Relaxed structures: PtCo2Ni2Al5

In PtCo2Ni2Al5, a fraction x of the Ni atoms was replaced by Ir. Every composition used one cell of 20 atoms with 4 of these sites, and the atoms and the lattice relaxed.

PtCo2Ni2Al5 (Cm), spin-polarized, relaxed in PBEsol:
{"group": "Cm", "cell": {"a": 7.089, "b": 4.082, "c": 8.702, "beta": 105.59}, "sites": [["Al", "2a", 0.0966, 0, 0.2902], ["Al", "2a", 0.2001, 0.5, 0.1001], ["Al", "2a", 0.3034, 0, 0.9094], ["Al", "2a", 0.404, 0.5, 0.7118], ["Al", "2a", 0.4956, 0, 0.4877], ["Co", "2a", 0.0007, 0, 0.0012], ["Co", "2a", 0.299, 0.5, 0.3975], ["Ni", "2a", 0.1022, 0.5, 0.8057], ["Ni", "2a", 0.3996, 0, 0.1993], ["Pt", "2a", 0.1988, 0, 0.5972]]}

PtCo2Ni2Al5 (Cm), spin-polarized, relaxed in r2SCAN (doubtful):
{"group": "Cm", "cell": {"a": 7.127, "b": 4.114, "c": 8.749, "beta": 105.76}, "sites": [["Al", "2a", 0.0971, 0, 0.2913], ["Al", "2a", 0.2001, 0.5, 0.1004], ["Al", "2a", 0.3028, 0, 0.9084], ["Al", "2a", 0.4033, 0.5, 0.7099], ["Al", "2a", 0.4964, 0, 0.4893], ["Co", "2a", 0.0002, 0, 0.0005], ["Co", "2a", 0.2989, 0.5, 0.3969], ["Ni", "2a", 0.1018, 0.5, 0.8052], ["Ni", "2a", 0.3995, 0, 0.1986], ["Pt", "2a", 0.1999, 0, 0.5996]]}

Pt2Co4Ni3IrAl10 (Cm), spin-polarized, relaxed in r2SCAN (doubtful):
{"group": "Cm", "cell": {"a": 17.066, "b": 4.135, "c": 7.157, "beta": 97.95}, "sites": [["Al", "2a", 0.044, 0.5, 0.8514], ["Al", "2a", 0.0449, 0, 0.3445], ["Al", "2a", 0.1459, 0, 0.0529], ["Al", "2a", 0.1462, 0.5, 0.5442], ["Al", "2a", 0.2559, 0.5, 0.2513], ["Al", "2a", 0.2563, 0, 0.7533], ["Al", "2a", 0.3541, 0.5, 0.9519], ["Al", "2a", 0.3547, 0, 0.4512], ["Al", "2a", 0.4479, 0.5, 0.6489], ["Al", "2a", 0.4495, 0, 0.1502], ["Co", "2a", 0.3016, 0, 0.1014], ["Co", "2a", 0.3016, 0.5, 0.6001], ["Co", "2a", 0.4993, 0.5, 0.0002], ["Co", "2a", 0.4993, 0, 0.4988], ["Ir", "2a", 0.0984, 0, 0.6996], ["Ni", "2a", 0.0979, 0.5, 0.1986], ["Ni", "2a", 0.4, 0, 0.8006], ["Ni", "2a", 0.4003, 0.5, 0.2996], ["Pt", "2a", 0.2008, 0.5, 0.9022], ["Pt", "2a", 0.2011, 0, 0.3992]]}

PtCo2NiIrAl5 (Cm), spin-polarized, relaxed in r2SCAN (doubtful):
{"group": "Cm", "cell": {"a": 17.158, "b": 4.155, "c": 7.197, "beta": 97.99}, "sites": [["Al", "2a", 0.0441, 0.5, 0.8509], ["Al", "2a", 0.0473, 0, 0.3458], ["Al", "2a", 0.1461, 0.5, 0.545], ["Al", "2a", 0.1464, 0, 0.052], ["Al", "2a", 0.2533, 0.5, 0.2495], ["Al", "2a", 0.2561, 0, 0.7535], ["Al", "2a", 0.3535, 0.5, 0.9483], ["Al", "2a", 0.3538, 0, 0.4547], ["Al", "2a", 0.4486, 0.5, 0.653], ["Al", "2a", 0.4504, 0, 0.147], ["Co", "2a", 0.0003, 0, 0.9997], ["Co", "2a", 0.0006, 0.5, 0.5013], ["Co", "2a", 0.3, 0, 0.0989], ["Co", "2a", 0.3007, 0.5, 0.601], ["Ir", "2a", 0.0984, 0, 0.6997], ["Ir", "2a", 0.4005, 0.5, 0.3004], ["Ni", "2a", 0.0987, 0.5, 0.1982], ["Ni", "2a", 0.4, 0, 0.8006], ["Pt", "2a", 0.2004, 0.5, 0.9009], ["Pt", "2a", 0.2008, 0, 0.3996]]}

Pt2Co4NiIr3Al10 (Cm), spin-polarized, relaxed in r2SCAN (doubtful):
{"group": "Cm", "cell": {"a": 17.231, "b": 4.17, "c": 7.226, "beta": 98.06}, "sites": [["Al", "2a", 0.0433, 0, 0.3473], ["Al", "2a", 0.0458, 0.5, 0.8491], ["Al", "2a", 0.1469, 0, 0.0495], ["Al", "2a", 0.1476, 0.5, 0.5486], ["Al", "2a", 0.254, 0, 0.7505], ["Al", "2a", 0.2564, 0.5, 0.2529], ["Al", "2a", 0.3537, 0.5, 0.9553], ["Al", "2a", 0.3539, 0, 0.4475], ["Al", "2a", 0.4482, 0, 0.1528], ["Al", "2a", 0.4486, 0.5, 0.646], ["Co", "2a", 0.0001, 0, 0.0013], ["Co", "2a", 0.3003, 0.5, 0.5983], ["Co", "2a", 0.3006, 0, 0.1017], ["Co", "2a", 0.4999, 0, 0.4988], ["Ir", "2a", 0.0983, 0.5, 0.2], ["Ir", "2a", 0.0989, 0, 0.6991], ["Ir", "2a", 0.3999, 0, 0.8], ["Ni", "2a", 0.3997, 0.5, 0.2999], ["Pt", "2a", 0.2018, 0, 0.3996], ["Pt", "2a", 0.2021, 0.5, 0.9016]]}

PtCo2Ir2Al5 (Cm), relaxed in PBEsol:
{"group": "Cm", "cell": {"a": 7.462, "b": 4.038, "c": 8.7, "beta": 101.69}, "sites": [["Al", "2a", 0.0923, 0, 0.2958], ["Al", "2a", 0.1985, 0.5, 0.1012], ["Al", "2a", 0.3092, 0, 0.9077], ["Al", "2a", 0.4061, 0.5, 0.7042], ["Al", "2a", 0.4948, 0, 0.493], ["Co", "2a", 0.0057, 0, 0.0005], ["Co", "2a", 0.2882, 0.5, 0.3977], ["Ir", "2a", 0.1086, 0.5, 0.8043], ["Ir", "2a", 0.3954, 0, 0.2007], ["Pt", "2a", 0.2011, 0, 0.5949]]}

PtCo2Ir2Al5 (Cm), relaxed in r2SCAN:
{"group": "Cm", "cell": {"a": 7.456, "b": 4.051, "c": 8.721, "beta": 101.96}, "sites": [["Al", "2a", 0.0913, 0, 0.2959], ["Al", "2a", 0.1984, 0.5, 0.1015], ["Al", "2a", 0.3104, 0, 0.9073], ["Al", "2a", 0.4069, 0.5, 0.7041], ["Al", "2a", 0.4941, 0, 0.4932], ["Co", "2a", 0.0068, 0, 0.0009], ["Co", "2a", 0.2863, 0.5, 0.397], ["Ir", "2a", 0.1105, 0.5, 0.8054], ["Ir", "2a", 0.3946, 0, 0.2004], ["Pt", "2a", 0.2008, 0, 0.5942]]}
